Relaxed structures from a DFT study of interstitial Cr in AlN (P63mc)

They can include metastable forms and reference structures, such as a clean host or a free molecule. Learned potentials proposed many of the starting structures, and made any amorphous part.

A periodic cell (Al32CrN32, charge -1, atomic moments summing to 0.8 μB), relaxed in r2SCAN:
65
Lattice="7.7677 2.6908 -4.9791 -1.5535 8.0724 -4.9791 7.7677 2.6908 4.9791" pbc="T T T"
Cr 6.286 10.727 -8.834
N 4.519 9.823 -8.081
Al 3.081 8.954 -7.428
Al 6.242 9.028 -7.377
N 7.768 6.345 -5.594
N 10.82 11.631 -5.592
N 4.68 6.29 -5.539
N 3.086 8.961 -5.517
N 6.214 8.973 -5.49
N 9.345 8.958 -5.522
Al 7.685 4.59 -5.025
Al 9.328 7.168 -4.953
Al 4.649 9.87 -4.951
Al 10.887 9.867 -4.953
Al 12.3 12.578 -5.022
Al 4.641 4.498 -4.941
Al 3.143 7.169 -4.943
Al 6.219 7.191 -4.936
Al 7.776 9.864 -4.941
N 1.61 4.442 -3.055
N 7.729 4.636 -3.107
N 0.219 7.046 -3.132
N 3.172 7.151 -3.055
N 9.325 7.176 -3.066
N 12.387 7.201 -3.079
N 4.64 9.876 -3.05
N 10.878 9.866 -3.066
N 4.676 4.477 -3.036
N 10.851 4.477 -3.033
N 6.225 7.219 -3.036
N 7.773 9.866 -3.032
N 13.978 9.893 -3.035
Al 0.007 3.625 -2.497
Al 3.142 3.55 -2.455
Al 4.712 6.269 -2.456
Al 7.769 6.313 -2.45
Al 10.863 6.267 -2.461
Al 3.081 8.947 -2.496
Al 9.352 8.954 -2.515
Al 12.435 8.988 -2.462
Al 9.286 3.535 -2.397
Al 6.264 3.562 -2.424
Al 1.643 6.228 -2.449
Al 6.201 8.998 -2.445
N 13.889 6.334 -0.662
N 3.106 3.571 -0.559
N 4.676 6.29 -0.56
N 10.876 6.259 -0.56
N 9.435 8.906 -0.64
N 1.524 0.877 -0.533
N 6.199 3.599 -0.525
N 9.319 3.589 -0.51
N 7.766 6.304 -0.538
N 6.218 9.007 -0.535
Al 7.944 9.765 -0.051
Al 4.642 4.497 0.02
Al 7.76 4.495 0.029
Al 10.865 4.476 0.044
Al 9.347 7.15 0.036
Al 3.073 1.78 0.059
Al 6.21 7.213 0.058
N 7.751 4.5 1.929
N 10.845 4.456 1.944
Al 6.17 3.615 2.464
Al 9.292 3.588 2.535

A periodic cell (Al32CrN32, charge -1, atomic moments summing to 2.4 μB), relaxed in r2SCAN:
65
Lattice="7.7677 2.6908 -4.9791 -1.5535 8.0724 -4.9791 7.7677 2.6908 4.9791" pbc="T T T"
Cr 6.233 10.75 -8.622
N 7.899 9.736 -8.069
N 4.541 9.766 -8.058
Al 3.072 8.944 -7.426
Al 6.215 8.912 -7.335
N 7.775 6.353 -5.609
N 10.844 11.64 -5.592
N 4.669 6.276 -5.54
N 6.208 8.948 -5.469
N 3.091 8.958 -5.519
N 9.341 8.968 -5.537
Al 7.766 4.59 -5.054
Al 9.328 7.184 -4.954
Al 4.646 9.871 -4.954
Al 7.776 9.868 -4.963
Al 10.881 9.872 -4.952
Al 12.38 12.522 -5.028
Al 4.675 4.482 -4.939
Al 3.122 7.165 -4.949
Al 6.216 7.161 -4.933
N 1.602 4.454 -3.062
N 7.757 4.679 -3.134
N 3.147 7.155 -3.061
N 6.211 7.2 -3.056
N 9.329 7.199 -3.063
N 12.398 7.186 -3.054
N 13.972 9.846 -3.052
N 4.64 9.876 -3.06
N 7.771 9.869 -3.064
N 10.868 9.854 -3.06
N 4.671 4.478 -3.034
N 10.864 4.486 -3.043
Al 0.015 3.611 -2.508
Al 3.136 3.562 -2.454
Al 1.612 6.242 -2.46
Al 4.693 6.271 -2.458
Al 7.77 6.335 -2.458
Al 10.861 6.276 -2.461
Al 3.089 8.952 -2.497
Al 6.204 8.98 -2.503
Al 9.332 8.969 -2.495
Al 12.42 8.967 -2.46
Al 6.23 3.597 -2.367
Al 9.314 3.6 -2.365
N 1.568 0.917 -0.625
N 3.106 3.584 -0.556
N 4.662 6.282 -0.561
N 10.887 6.279 -0.562
N 13.961 6.307 -0.624
N 6.218 8.939 -0.629
N 9.372 8.945 -0.613
N 6.187 3.611 -0.488
N 9.341 3.61 -0.489
N 7.775 6.294 -0.548
Al 7.832 9.819 -0.053
Al 3.084 1.788 0.04
Al 4.633 4.502 0.045
Al 7.765 4.496 0.031
Al 10.896 4.495 0.04
Al 6.212 7.19 0.03
Al 9.341 7.173 0.028
N 7.757 4.497 1.922
N 10.872 4.476 1.922
Al 6.191 3.603 2.48
Al 9.317 3.596 2.478

A periodic cell (Al32CrN32, charge +1, atomic moments summing to 0.8 μB), relaxed in r2SCAN:
65
Lattice="7.7677 2.6908 -4.9791 -1.5535 8.0724 -4.9791 7.7677 2.6908 4.9791" pbc="T T T"
N 4.635 9.862 -8.047
N 7.813 9.857 -8.046
Al 6.223 8.933 -7.423
Al 3.109 8.968 -7.437
N 7.781 6.395 -5.596
N 10.795 11.615 -5.596
N 4.707 6.285 -5.549
N 3.119 8.972 -5.538
N 6.213 8.999 -5.539
N 9.326 8.983 -5.547
Al 7.776 4.682 -5.055
Al 12.276 12.475 -5.056
Al 3.163 7.174 -4.965
Al 9.35 7.208 -4.962
Al 7.774 9.879 -4.954
Al 10.876 9.85 -4.963
Al 4.671 4.496 -4.945
Al 6.22 7.221 -4.946
Al 4.663 9.887 -4.947
Cr 7.78 2.701 -4.127
N 1.577 4.497 -3.076
N 4.655 4.504 -3.055
N 7.772 4.534 -3.067
N 10.891 4.504 -3.069
N 3.123 7.175 -3.076
N 9.34 7.174 -3.071
N 10.9 9.876 -3.071
N 13.988 9.868 -3.069
N 6.229 7.197 -3.046
N 12.444 7.183 -3.047
N 4.666 9.874 -3.034
N 7.788 9.871 -3.039
Al 0.018 3.627 -2.511
Al 3.116 3.596 -2.468
Al 1.581 6.28 -2.465
Al 4.673 6.292 -2.468
Al 7.784 6.302 -2.457
Al 10.895 6.285 -2.469
Al 3.096 8.96 -2.511
Al 6.228 8.985 -2.462
Al 9.365 8.961 -2.513
Al 12.448 8.974 -2.469
Al 6.178 3.625 -2.44
Al 9.371 3.624 -2.444
N 3.116 3.599 -0.571
N 6.216 3.603 -0.557
N 9.309 3.598 -0.56
N 4.669 6.289 -0.572
N 7.786 6.292 -0.559
N 10.907 6.261 -0.569
N 9.431 8.923 -0.622
N 1.551 0.898 -0.538
N 14.01 6.279 -0.536
N 6.227 8.995 -0.538
Al 7.946 9.781 -0.078
Al 3.121 1.811 0.024
Al 4.665 4.498 0.031
Al 7.766 4.497 0.032
Al 10.853 4.483 0.033
Al 6.221 7.179 0.025
Al 9.365 7.153 0.014
N 7.778 4.501 1.944
N 10.878 4.486 1.933
Al 6.226 3.598 2.518
Al 9.328 3.593 2.516

A periodic cell (Al32CrN32, charge +3, atomic moments summing to 2.6 μB), relaxed in r2SCAN:
65
Lattice="7.7677 2.6908 -4.9791 -1.5535 8.0724 -4.9791 7.7677 2.6908 4.9791" pbc="T T T"
N 4.709 9.9 -8.006
N 7.687 9.88 -8.024
Al 6.179 8.749 -7.609
N 4.654 6.298 -5.578
N 3.138 8.95 -5.596
N 6.24 9.045 -5.626
N 7.755 6.297 -5.536
N 9.322 8.959 -5.534
N 10.85 11.655 -5.535
Al 7.67 4.515 -5.033
Al 3.094 7.172 -4.965
Al 6.2 7.18 -4.969
Al 9.334 7.169 -4.961
Al 10.878 9.851 -4.969
Al 12.399 12.552 -4.975
Al 4.615 9.823 -4.906
Al 7.852 9.816 -4.817
Al 9.449 3.663 -3.282
N 10.986 4.543 -3.17
N 7.734 4.418 -3.051
N 1.491 4.507 -3.066
N 4.532 4.549 -3.139
N 9.316 7.147 -3.071
N 12.434 7.148 -3.091
N 3.057 7.202 -3.07
N 6.205 7.167 -3.077
N 13.966 9.734 -3.12
N 10.878 9.853 -3.075
N 4.673 9.85 -3.046
N 7.773 9.843 -2.953
Al 5.996 3.676 -2.629
Al 3.038 3.609 -2.514
Al 4.61 6.316 -2.502
Al 7.769 6.272 -2.461
Al 10.873 6.275 -2.487
Al 9.35 8.931 -2.454
Al 12.4 8.923 -2.49
Al 3.106 8.968 -2.456
Al 10.872 11.637 -2.496
Al -0.003 3.575 -2.445
Al 1.538 6.289 -2.443
Al 6.202 8.94 -2.444
Cr 7.91 2.776 -1.667
N 3.125 3.62 -0.632
N 6.289 3.562 -0.644
N 4.649 6.26 -0.615
N 7.758 6.27 -0.574
N 10.834 6.252 -0.595
N 13.929 6.269 -0.555
N 9.323 8.953 -0.562
N 9.238 3.534 -0.469
N 6.175 8.938 -0.544
N 1.565 0.905 -0.388
Al 3.229 1.867 -0.095
Al 7.748 9.773 -0.052
Al 4.66 4.497 -0.006
Al 10.837 4.467 0.001
Al 6.189 7.123 -0.034
Al 9.305 7.168 0.016
Al 12.357 7.193 -0.045
Al 7.77 4.569 0.158
N 10.856 4.479 1.935
N 7.767 4.463 2.023
Al 6.188 3.564 2.524
Al 9.33 3.572 2.56

A periodic cell (Al32CrN32, charge +5, atomic moments summing to 0.9 μB), relaxed in r2SCAN:
65
Lattice="7.7677 2.6908 -4.9791 -1.5535 8.0724 -4.9791 7.7677 2.6908 4.9791" pbc="T T T"
Cr 5.894 10.576 -8.962
N 7.585 9.919 -8.133
N 4.734 9.912 -7.965
Al 6.305 8.777 -7.242
Al 12.276 12.468 -5.865
N 10.749 11.596 -5.653
N 7.756 6.37 -5.581
N 9.281 8.987 -5.588
N 4.699 6.241 -5.539
N 3.111 8.966 -5.52
N 6.19 8.979 -5.427
Al 7.824 4.642 -5.136
Al 3.146 7.131 -4.992
Al 9.323 7.206 -4.974
Al 10.849 9.866 -4.973
Al 4.644 4.469 -4.917
Al 6.195 7.15 -4.908
Al 4.624 9.865 -4.885
Al 7.784 9.89 -4.923
N 7.71 4.319 -3.156
N 1.53 4.486 -3.096
N 10.809 4.494 -3.098
N 3.055 7.139 -3.117
N 9.313 7.143 -3.082
N 13.974 9.841 -3.05
N 10.896 9.879 -3.074
N 4.621 4.507 -3.033
N 6.202 7.153 -3.021
N 12.413 7.176 -3.029
N 7.807 9.866 -3.027
N 4.627 9.845 -2.874
Al 2.937 8.882 -2.582
Al 6.298 8.939 -2.557
Al 0.013 3.605 -2.498
Al 3.073 3.597 -2.465
Al 1.567 6.232 -2.489
Al 4.609 6.303 -2.452
Al 7.772 6.306 -2.47
Al 10.868 6.27 -2.46
Al 9.369 8.93 -2.513
Al 12.42 8.956 -2.45
Al 9.35 3.63 -2.393
Al 10.791 11.609 -2.424
Al 6.083 3.781 -2.264
N 1.531 0.881 -0.567
N 3.087 3.603 -0.578
N 10.904 6.248 -0.569
N 4.644 6.304 -0.566
N 7.749 6.27 -0.589
N 9.399 8.908 -0.628
N 9.29 3.597 -0.543
N 14.073 6.203 -0.482
N 6.2 9.079 -0.489
N 6.19 3.594 -0.449
Al 7.942 9.831 -0.165
Al 3.093 1.828 0.005
Al 10.865 4.483 0.034
Al 9.347 7.135 -0.005
Al 6.192 7.163 0.045
Al 4.594 4.522 0.064
Al 7.773 4.506 0.066
N 10.889 4.49 1.932
N 7.787 4.497 1.959
Al 6.219 3.671 2.426
Al 9.338 3.59 2.488

A periodic cell (Al32CrN32, charge +3, atomic moments summing to 2.6 μB), relaxed in r2SCAN:
65
Lattice="7.7677 2.6908 -4.9791 -1.5535 8.0724 -4.9791 7.7677 2.6908 4.9791" pbc="T T T"
N 4.673 9.735 -8.135
N 7.723 9.902 -8.072
Al 6.237 8.95 -7.455
N 3.109 9.018 -5.606
N 6.222 8.988 -5.557
N 9.348 8.998 -5.62
N 10.883 11.661 -5.619
N 4.649 6.309 -5.54
N 7.788 6.306 -5.532
Al 3.058 7.226 -5.057
Al 9.368 7.224 -5.052
Al 7.772 4.505 -5.003
Al -0.004 7.207 -4.992
Al 6.217 7.19 -5.006
Al 4.664 9.876 -4.997
Al 7.796 9.876 -4.991
Al 10.879 9.889 -5.01
Al 12.431 12.528 -5.049
N 2.978 7.275 -3.17
N 9.461 7.267 -3.158
N 1.557 4.504 -3.103
N 10.843 4.543 -3.093
N 12.472 7.189 -3.058
N 4.666 9.89 -3.102
N 7.784 9.873 -3.098
N 10.913 9.868 -3.114
N 14.012 9.857 -3.056
N 4.728 4.542 -3.04
N 7.708 4.543 -3.033
N 6.219 7.126 -3.041
Al 6.223 3.366 -2.698
Al 4.453 6.422 -2.697
Al 7.985 6.417 -2.699
Al 0.029 3.592 -2.468
Al 3.11 3.592 -2.501
Al 9.331 3.606 -2.479
Al 1.498 6.311 -2.526
Al 10.922 6.306 -2.475
Al 3.071 9.037 -2.525
Al 6.232 9.001 -2.5
Al 9.353 9.021 -2.518
Al 12.445 8.983 -2.476
Al 10.867 11.642 -2.517
Cr 6.221 5.401 -1.703
N 6.23 3.665 -0.674
N 4.727 6.266 -0.673
N 7.729 6.261 -0.676
N 1.551 0.922 -0.583
N 3.117 3.598 -0.621
N 9.352 3.595 -0.595
N 10.882 6.299 -0.578
N 13.987 6.283 -0.553
N 6.23 8.992 -0.621
N 9.299 8.978 -0.628
Al 3.098 1.816 -0.013
Al 10.901 4.493 -0.01
Al 9.333 7.204 -0.018
Al 12.436 7.202 -0.026
Al 7.87 4.45 0.075
Al 4.595 4.45 0.07
Al 6.232 7.287 0.072
N 7.794 4.493 1.927
N 10.898 4.502 1.883
Al 6.245 3.598 2.512
Al 9.355 3.592 2.497

A periodic cell (Al78CrN78, charge +2, atomic moments summing to 1.7 μB), relaxed in r2SCAN:
157
Lattice="10.8748 2.6908 4.9791 6.2141 5.3816 -9.9581 -1.5535 8.0724 9.9581" pbc="T T T"
Cr 6.218 5.376 -9.173
Al 7.828 6.332 -7.405
N 4.664 6.274 -5.561
N 10.839 6.272 -5.569
N 7.757 6.282 -5.549
Al 4.657 4.485 -4.953
Al 6.207 7.179 -4.953
Al 9.314 7.181 -4.956
Al 12.367 7.169 -4.974
Al 7.761 4.487 -4.95
N 4.663 4.486 -3.065
N 7.769 4.483 -3.062
N 6.214 7.174 -3.065
N 9.324 7.168 -3.066
N 12.431 7.172 -3.079
N 15.547 7.168 -3.121
N 7.771 9.846 -3.093
N 10.876 9.864 -3.084
N 13.97 9.874 -3.074
Al 3.108 3.595 -2.482
Al 6.215 3.588 -2.474
Al 4.659 6.281 -2.475
Al 7.767 6.276 -2.474
Al 10.874 6.269 -2.477
Al 13.97 6.267 -2.485
Al 6.218 8.966 -2.483
Al 9.328 8.962 -2.491
Al 12.418 8.969 -2.484
Al 15.482 9.001 -2.449
N 3.097 3.592 -0.581
N 6.214 3.591 -0.577
N 4.658 6.286 -0.578
N 7.767 6.273 -0.577
N 10.885 6.271 -0.575
N 13.996 6.277 -0.596
N 6.213 8.979 -0.582
N 9.338 8.951 -0.595
N 12.439 8.969 -0.592
N 7.878 11.596 -0.646
N 4.65 11.697 -0.552
N 10.9 11.652 -0.596
N 13.998 11.658 -0.587
N 1.51 0.89 -0.549
Al 6.394 12.451 -0.157
Al 3.115 1.806 0.016
Al 1.58 4.546 0.004
Al 4.663 4.491 0.004
Al 7.769 4.482 0.015
Al 10.879 4.484 0.015
Al 3.11 7.189 0.007
Al 6.216 7.174 0.006
Al 9.324 7.168 -0.006
Al 12.441 7.18 -0.007
Al 7.795 9.824 -0.001
Al 4.658 9.852 0.021
Al 10.883 9.859 -0.004
Al 13.98 9.87 0.012
Al 12.442 12.546 -0.007
Al 9.374 12.552 -0.005
N 0.005 1.792 1.854
N 3.119 1.808 1.904
N 1.554 4.487 1.899
N 4.666 4.488 1.902
N 7.778 4.478 1.927
N 10.874 4.503 1.939
N 3.105 7.17 1.906
N 6.216 7.17 1.904
N 9.304 7.191 1.889
N 12.447 7.191 1.887
N 4.657 9.839 1.911
N 7.753 9.876 1.893
N 10.869 9.864 1.896
N 13.987 9.871 1.905
N 12.421 12.537 1.889
N 6.176 12.577 1.859
N 9.307 12.559 1.892
N 15.539 12.562 1.918
Al 10.876 6.339 2.433
Al 12.381 14.323 2.435
Al 3.117 3.605 2.496
Al 6.212 3.587 2.494
Al 9.327 3.585 2.49
Al 1.55 6.282 2.5
Al 4.663 6.278 2.496
Al 7.768 6.28 2.493
Al 3.094 8.953 2.503
Al 6.219 8.953 2.502
Al 9.314 8.982 2.489
Al 12.43 8.984 2.488
Al 7.766 11.659 2.488
Al 10.863 11.651 2.487
Al 13.98 11.659 2.492
Al 9.322 14.351 2.493
Al 4.65 11.571 2.561
N 10.874 6.435 4.333
N 12.298 14.278 4.334
N -0.001 3.577 4.383
N 3.111 3.584 4.391
N 6.226 3.576 4.396
N 9.38 3.555 4.449
N 1.553 6.275 4.403
N 4.668 6.277 4.392
N 7.782 6.271 4.396
N 3.105 8.971 4.398
N 6.212 8.968 4.398
N 9.298 9 4.387
N 12.432 9.006 4.389
N 10.842 11.646 4.385
N 4.656 11.655 4.415
N 7.741 11.673 4.378
N 13.976 11.679 4.396
Al 10.892 4.735 4.846
Al 13.784 15.106 4.847
Al 1.556 4.475 4.972
Al 4.663 4.486 4.978
Al 7.762 4.487 4.998
Al 3.116 7.174 4.971
Al 6.217 7.173 4.983
Al 9.291 7.232 4.982
Al 1.555 9.865 4.99
Al 4.659 9.85 5.005
Al 7.752 9.883 4.991
Al 10.86 9.868 4.986
Al 12.387 12.507 4.983
Al 9.301 12.553 4.986
N 0.013 7.171 6.916
N 3.128 7.18 6.865
N 6.221 7.179 6.881
N 9.323 7.178 6.877
N 1.549 9.867 6.898
N 4.662 9.866 6.897
N 7.768 9.87 6.891
N 10.872 9.865 6.889
N 9.317 12.552 6.888
N 12.424 12.553 6.88
Al 1.601 6.252 7.412
Al 4.673 6.275 7.465
Al 7.766 6.289 7.477
Al 10.874 6.297 7.472
Al 0.001 8.974 7.459
Al 3.109 8.967 7.471
Al 6.218 8.969 7.481
Al 9.32 8.975 7.484
Al 7.767 11.659 7.491
Al 10.867 11.656 7.482
N 3.092 8.963 9.371
N 6.216 8.968 9.386
N 9.323 8.969 9.39
N 7.772 11.657 9.396
N 10.875 11.658 9.389
Al 4.653 9.868 9.949
Al 9.326 7.174 9.968
Al 7.767 9.863 9.971
Al 10.878 9.864 9.969
N 4.642 9.872 11.844
N 7.754 9.858 11.897
Al 9.321 8.967 12.437

A periodic cell (Al78CrN78), relaxed in r2SCAN:
157
Lattice="10.8748 2.6908 4.9791 6.2141 5.3816 -9.9581 -1.5535 8.0724 9.9581" pbc="T T T"
Cr 6.209 5.387 -9.046
Al 7.737 6.275 -7.453
N 4.656 6.282 -5.563
N 7.75 6.285 -5.562
N 10.842 6.273 -5.566
Al 4.65 4.488 -4.977
Al 7.761 4.492 -4.977
Al 6.203 7.188 -4.979
Al 9.302 7.179 -4.978
Al 12.376 7.173 -4.973
N 4.652 4.49 -3.072
N 7.759 4.491 -3.073
N 15.419 7.12 -3.122
N 6.205 7.188 -3.076
N 9.308 7.175 -3.076
N 12.392 7.172 -3.074
N 7.769 9.859 -3.088
N 10.872 9.87 -3.08
N 13.977 9.873 -3.06
Al 3.101 3.595 -2.48
Al 6.206 3.595 -2.488
Al 4.656 6.287 -2.487
Al 7.753 6.284 -2.488
Al 10.853 6.276 -2.477
Al 13.94 6.263 -2.478
Al 6.214 8.978 -2.482
Al 9.323 8.967 -2.494
Al 12.427 8.969 -2.488
Al 15.55 8.964 -2.476
N 3.101 3.598 -0.578
N 6.207 3.596 -0.586
N 4.656 6.291 -0.584
N 7.76 6.279 -0.587
N 10.868 6.276 -0.574
N 13.967 6.273 -0.578
N 6.216 8.979 -0.58
N 9.336 8.957 -0.598
N 12.433 8.971 -0.59
N 7.871 11.606 -0.65
N 10.898 11.655 -0.595
N 13.993 11.668 -0.584
N 1.534 0.895 -0.54
N 4.658 11.685 -0.539
Al 6.387 12.463 -0.065
Al 3.102 1.8 0.031
Al 1.568 4.533 0.01
Al 4.657 4.496 0.009
Al 7.758 4.489 0.014
Al 10.868 4.486 0.021
Al 3.109 7.194 0.014
Al 6.212 7.182 0.008
Al 9.313 7.175 -0.003
Al 12.427 7.183 0
Al 7.793 9.839 0.003
Al 4.66 9.876 0.035
Al 10.882 9.862 -0.002
Al 13.982 9.873 0.002
Al 9.364 12.555 0.003
Al 12.439 12.552 -0.003
N 3.095 1.802 1.919
N -0.009 1.929 1.855
N 1.558 4.522 1.907
N 4.658 4.495 1.907
N 7.766 4.485 1.919
N 10.869 4.496 1.932
N 3.107 7.193 1.914
N 6.215 7.182 1.907
N 9.309 7.184 1.89
N 12.435 7.192 1.894
N 4.658 9.877 1.924
N 7.781 9.856 1.898
N 10.877 9.862 1.898
N 13.983 9.881 1.904
N 6.319 12.503 1.855
N 12.428 12.546 1.891
N 9.344 12.554 1.899
N 15.535 12.575 1.923
Al 12.388 14.336 2.45
Al 3.098 3.596 2.494
Al 6.205 3.589 2.499
Al 9.316 3.593 2.522
Al 1.551 6.304 2.504
Al 4.66 6.29 2.494
Al 7.765 6.284 2.498
Al 10.872 6.32 2.452
Al 3.1 8.99 2.501
Al 6.215 8.982 2.498
Al 9.323 8.972 2.494
Al 12.434 8.983 2.492
Al 7.797 11.647 2.5
Al 4.657 11.693 2.508
Al 10.879 11.652 2.494
Al 13.983 11.671 2.501
Al 9.302 14.349 2.493
N 10.872 6.409 4.334
N 12.316 14.296 4.332
N -0.008 3.61 4.4
N 3.1 3.593 4.393
N 6.208 3.588 4.4
N 9.33 3.586 4.439
N 1.55 6.292 4.407
N 4.662 6.285 4.393
N 7.768 6.285 4.399
N 3.098 8.982 4.401
N 6.21 8.978 4.399
N 9.308 8.994 4.392
N 12.432 9.003 4.393
N 4.653 11.669 4.4
N 7.762 11.661 4.4
N 10.855 11.652 4.392
N 13.978 11.677 4.402
Al 10.869 4.693 4.914
Al 13.801 15.153 4.914
Al 1.551 4.489 4.978
Al 4.653 4.491 4.98
Al 7.761 4.49 5.009
Al 3.113 7.188 4.975
Al 6.213 7.185 4.987
Al 9.299 7.22 4.988
Al 1.544 9.869 4.998
Al 4.655 9.875 4.985
Al 7.758 9.878 4.994
Al 10.864 9.873 4.99
Al 12.398 12.531 4.989
Al 9.307 12.556 4.99
N 0.005 7.178 6.912
N 3.122 7.185 6.867
N 6.218 7.184 6.886
N 9.31 7.213 6.884
N 1.541 9.868 6.902
N 4.654 9.871 6.889
N 7.758 9.879 6.895
N 10.865 9.874 6.892
N 12.402 12.543 6.886
N 9.308 12.557 6.893
Al 1.586 6.266 7.428
Al 4.669 6.281 7.466
Al 7.776 6.286 7.475
Al 10.869 6.329 7.479
Al -0.007 8.974 7.502
Al 3.102 8.972 7.474
Al 6.209 8.976 7.478
Al 9.31 8.99 7.488
Al 7.753 11.669 7.483
Al 10.857 11.66 7.487
N 3.099 8.968 9.373
N 6.212 8.974 9.384
N 9.316 8.984 9.391
N 7.76 11.666 9.388
N 10.864 11.663 9.39
Al 9.319 7.19 9.978
Al 4.649 9.874 9.955
Al 7.762 9.875 9.979
Al 10.87 9.874 9.981
N 4.638 9.874 11.848
N 7.755 9.869 11.89
Al 9.318 8.98 12.481

A periodic cell (Al78CrN78, charge +1, atomic moments summing to 0.8 μB), relaxed in r2SCAN:
157
Lattice="10.8748 2.6908 4.9791 6.2141 5.3816 -9.9581 -1.5535 8.0724 9.9581" pbc="T T T"
Cr 6.213 5.384 -9.128
Al 7.812 6.311 -7.44
N 4.655 6.28 -5.565
N 7.757 6.282 -5.564
N 10.846 6.272 -5.571
Al 4.654 4.484 -4.974
Al 7.766 4.486 -4.972
Al 6.207 7.182 -4.975
Al 9.311 7.177 -4.971
Al 12.375 7.173 -4.977
N 4.658 4.489 -3.077
N 7.764 4.487 -3.075
N 6.211 7.18 -3.078
N 9.318 7.171 -3.076
N 12.417 7.172 -3.08
N 15.503 7.16 -3.093
N 7.771 9.853 -3.092
N 10.87 9.867 -3.084
N 13.96 9.882 -3.077
Al 3.106 3.596 -2.487
Al 6.211 3.592 -2.487
Al 4.659 6.283 -2.486
Al 7.762 6.279 -2.487
Al 10.866 6.272 -2.48
Al 13.964 6.27 -2.482
Al 6.217 8.97 -2.488
Al 9.324 8.963 -2.495
Al 12.415 8.969 -2.489
Al 15.483 9 -2.463
N 1.538 0.892 -0.55
N 3.104 3.596 -0.586
N 6.213 3.593 -0.588
N 4.659 6.285 -0.587
N 7.765 6.276 -0.588
N 10.878 6.274 -0.578
N 13.98 6.275 -0.59
N 6.22 8.973 -0.587
N 9.338 8.954 -0.599
N 12.433 8.971 -0.594
N 7.875 11.6 -0.643
N 10.899 11.653 -0.599
N 13.993 11.663 -0.589
N 4.662 11.68 -0.548
Al 6.393 12.458 -0.101
Al 3.118 1.805 0.011
Al 1.577 4.534 0.004
Al 4.664 4.492 0.005
Al 7.764 4.486 0.01
Al 10.874 4.485 0.014
Al 3.113 7.187 0.008
Al 6.215 7.174 0.004
Al 9.319 7.171 -0.007
Al 12.432 7.182 -0.005
Al 7.795 9.827 -0.001
Al 4.663 9.856 0.016
Al 10.881 9.862 -0.004
Al 13.977 9.873 0.008
Al 9.371 12.555 -0.002
N -0.005 1.832 1.885
N 3.12 1.808 1.901
N 1.554 4.496 1.901
N 4.664 4.491 1.903
N 7.771 4.481 1.916
N 10.874 4.496 1.932
N 3.106 7.178 1.908
N 6.22 7.176 1.902
N 9.312 7.187 1.888
N 12.44 7.191 1.89
N 4.661 9.847 1.907
N 7.769 9.868 1.893
N 10.875 9.863 1.895
N 13.985 9.876 1.903
N 6.241 12.544 1.886
N 12.425 12.543 1.89
N 9.326 12.555 1.893
N 15.537 12.567 1.916
Al 10.876 6.324 2.445
Al 12.393 14.331 2.444
Al 3.112 3.601 2.491
Al 6.21 3.586 2.489
Al 9.319 3.59 2.5
Al 1.551 6.288 2.498
Al 4.665 6.284 2.489
Al 7.77 6.281 2.49
Al 3.098 8.967 2.498
Al 6.223 8.963 2.496
Al 9.321 8.976 2.49
Al 12.433 8.982 2.49
Al 4.66 11.606 2.521
Al 10.872 11.649 2.491
Al 7.78 11.654 2.497
Al 13.981 11.665 2.495
Al 9.321 14.348 2.49
N 10.874 6.408 4.341
N 12.318 14.29 4.34
N -0.004 3.593 4.389
N 3.107 3.586 4.387
N 6.211 3.582 4.391
N 9.335 3.581 4.429
N 1.554 6.28 4.401
N 4.666 6.28 4.387
N 7.772 6.282 4.391
N 3.105 8.975 4.396
N 6.212 8.973 4.394
N 9.306 8.993 4.388
N 12.434 8.999 4.389
N 10.854 11.647 4.389
N 4.657 11.661 4.398
N 7.759 11.665 4.39
N 13.979 11.673 4.396
Al 10.872 4.694 4.878
Al 13.803 15.147 4.878
Al 1.555 4.479 4.972
Al 4.657 4.489 4.977
Al 7.753 4.493 4.99
Al 3.115 7.179 4.971
Al 6.214 7.18 4.982
Al 9.295 7.222 4.982
Al 1.552 9.867 4.989
Al 4.66 9.863 4.991
Al 7.758 9.878 4.989
Al 10.865 9.866 4.986
Al 12.398 12.518 4.984
Al 9.31 12.554 4.986
N 0.009 7.174 6.909
N 3.122 7.181 6.866
N 6.217 7.184 6.88
N 9.32 7.191 6.878
N 1.547 9.868 6.895
N 4.657 9.87 6.887
N 7.764 9.873 6.89
N 10.871 9.869 6.888
N 9.315 12.555 6.887
N 12.417 12.552 6.881
Al 1.59 6.259 7.421
Al 4.67 6.279 7.462
Al 7.767 6.294 7.472
Al 10.872 6.301 7.474
Al 0.001 8.973 7.48
Al 3.107 8.969 7.467
Al 6.212 8.975 7.476
Al 9.317 8.981 7.483
Al 7.762 11.663 7.482
Al 10.864 11.658 7.484
N 3.103 8.964 9.367
N 6.214 8.97 9.38
N 9.321 8.976 9.388
N 7.767 11.662 9.388
N 10.871 11.66 9.388
Al 6.225 7.169 9.953
Al 9.322 7.18 9.969
Al 4.655 9.873 9.95
Al 7.764 9.869 9.972
Al 10.877 9.867 9.972
N 4.647 9.87 11.845
N 7.76 9.863 11.889
Al 9.322 8.971 12.46
